Computed properties of Hf3Mo3C2N4 (P3m1)

The starting structure is that of MoN (P6_3/mmc), with 1/3 of the N replaced by C and 1/2 of the Mo replaced by Hf in one ordered arrangement.

The geometry is from LDA (VASP, 520 eV cutoff) under symmetry constraints. Values from the machine-learned potential PET-MAD-S 1.6 follow a separate relaxation.

Computing times, on virtual CPUs of a shared server
Method | k-points | One run
LDA (VASP) | 12×12×2 | not given
r2SCAN (GPAW) | 12×12×2 | 4.8 min on 8 CPUs
PET-MAD-S 1.6 | n/a | under 1 s on 1 CPU
One run is the wall time to compute the 12-atom cell from scratch, at fixed geometry with those k-points, plus any analysis of its bands, orbitals and charges, which differs between methods.

A machine-learned potential finds that this structure, once disturbed, distorts and gains at least 7 meV per atom. The density of states is a broadened average over interpolated bands, and can be 20% or more from the value at the Fermi level itself. The formation energy's elemental references include diamond-cubic C. The k-mesh alone can make changes of about 3% in the density of states, so its trend here is hardly resolved.

data_Hf3Mo3C2N4
_symmetry_space_group_name_H-M 'P3m1'
_symmetry_Int_Tables_number 156
_cell_length_a 2.969
_cell_length_b 2.969
_cell_length_c 16.948
_cell_angle_alpha 90
_cell_angle_beta 90
_cell_angle_gamma 120
loop_
_atom_site_label
_atom_site_fract_x
_atom_site_fract_y
_atom_site_fract_z
C1 0.3333 0.6667 0.2581
C2 0.6667 0.3333 0.4209
N1 0.6667 0.3333 0.0825
N2 0.3333 0.6667 0.5836
N3 0.6667 0.3333 0.7445
N4 0.3333 0.6667 0.9153
Mo1 0 0 0.3362
Mo2 0 0 0.4999
Mo3 0 0 0.6626
Hf1 0 0 0.999
Hf2 0 0 0.1679
Hf3 0 0 0.8293

Method | Formation energy (eV/atom) | Volume per atom (Å³) | Bulk modulus (GPa) | Density of states within 0.4 eV of E_F (states/eV per atom)
LDA | −0.956 | 10.78 | n/a | 0.40
PET-MAD-S 1.6 | −0.774 | 11.24 | 264 | n/a

It has no band gap in LDA, and the states at the Fermi level are mainly Mo d and Hf d.

At 0 K, PET-MAD-S 1.6 finds it unstable, with imaginary vibration in a supercell of 48 atoms (down to 217i cm⁻¹).